Relaxed structures: ZrO2

Biaxial strain was applied to ZrO2 in the (001) plane. Positive strain is tensile. The atoms and the rest of the lattice relaxed, so that the only stress is the imposed one.

ZrO2 (P21/c), relaxed in PBE (GPAW):
{"group": "P2_1/c", "cell": {"a": 5.176, "b": 5.228, "c": 5.364, "beta": 99.68}, "sites": [["O", "4e", 0.0649, 0.1738, 0.85], ["O", "4e", 0.451, 0.7432, 0.9756], ["Zr", "4e", 0.2758, 0.0439, 0.2099]]}

ZrO2 (P21/c), +0.75% biaxial strain in the (001) plane, relaxed in PBE (GPAW):
{"group": "P2_1/c", "cell": {"a": 5.215, "b": 5.267, "c": 5.333, "beta": 100.02}, "sites": [["O", "4e", 0.0658, 0.1703, 0.8465], ["O", "4e", 0.4525, 0.743, 0.9763], ["Zr", "4e", 0.2755, 0.0444, 0.2095]]}

ZrO2 (P21/c), +1.5% biaxial strain in the (001) plane, relaxed in PBE (GPAW):
{"group": "P2_1/c", "cell": {"a": 5.254, "b": 5.306, "c": 5.305, "beta": 100.37}, "sites": [["O", "4e", 0.0663, 0.1676, 0.8438], ["O", "4e", 0.4542, 0.7427, 0.9767], ["Zr", "4e", 0.2752, 0.045, 0.2092]]}

ZrO2 (P21/c), +2.25% biaxial strain in the (001) plane, relaxed in PBE (GPAW):
{"group": "P2_1/c", "cell": {"a": 5.292, "b": 5.346, "c": 5.281, "beta": 100.73}, "sites": [["O", "4e", 0.0664, 0.1655, 0.8416], ["O", "4e", 0.456, 0.7424, 0.9766], ["Zr", "4e", 0.2748, 0.0458, 0.2091]]}

ZrO2 (P21/c), +2.25% biaxial strain in the (001) plane, other dimensions held, relaxed in PBE (GPAW):
{"group": "P2_1/c", "cell": {"a": 5.292, "b": 5.346, "c": 5.367, "beta": 99.89}, "sites": [["O", "4e", 0.0638, 0.1734, 0.8509], ["O", "4e", 0.4581, 0.7421, 0.9706], ["Zr", "4e", 0.2738, 0.0475, 0.211]]}
